Crystal record: InSc3O6 (Cm)

InSc3O6 was built from InGa3O6 (Cm; itself made from Ga2O3 by substitution) by replacing Ga by Sc.

Quantum ESPRESSO relaxed the cell in PBE, with PseudoDojo 0.4.1 norm-conserving PBE pseudopotentials, cutoffs of 80 Ry for the orbitals and 320 Ry for the density, and Gaussian smearing of 0.02 eV. That geometry also served for LAK (VASP). A copy was also relaxed with the machine-learned potential MACE-MPA-0.

Computing times, on virtual CPUs of a shared server
Method | k-points | One run
PBE (Quantum ESPRESSO) | 8×4×8 | 5.2 min on 8 CPUs
LAK (VASP) | 8×4×8 | not given
MACE-MPA-0 | n/a | under 1 s on 1 CPU
One run is the wall time to compute the 10-atom cell from scratch, at fixed geometry with those k-points, plus any analysis of its bands, orbitals and charges, which differs between methods.

data_InSc3O6
_symmetry_space_group_name_H-M 'Cm'
_symmetry_Int_Tables_number 8
_cell_length_a 11.999
_cell_length_b 3.206
_cell_length_c 6.843
_cell_angle_alpha 90
_cell_angle_beta 106.57
_cell_angle_gamma 90
loop_
_atom_site_label
_atom_site_fract_x
_atom_site_fract_y
_atom_site_fract_z
O1 0.4703 0 0.2108
O2 0.523 0 0.7924
O3 0.1586 0 0.5201
O4 0.8395 0 0.471
O5 0.7963 0 0.8568
O6 0.2105 0 0.1509
Sc1 0.647 0 0.3262
Sc2 0.3512 0 0.6674
Sc3 0.8656 0 0.1801
In1 0.1381 0 0.8242

Property | Method and value
Band gap (eV) | PBE gives 3.44, LAK gives 4.25
Formation energy (eV/atom) | PBE gives −2.955, MACE-MPA-0 gives −3.136
Volume per atom (Å³) | PBE gives 12.62, MACE-MPA-0 gives 12.69
Bulk modulus (GPa) | MACE-MPA-0 gives 143

In PBE the gap is indirect; the valence edge is mainly O p. PBEsol in the program VASP has no result, as its relaxation didn't settle in 14 steps. Local-orbital PBEsol in the program SIESTA has no result, as it relaxes the parent to another structure.

At 0 K, MACE-MPA-0 finds no imaginary vibration in a supercell of 20 atoms.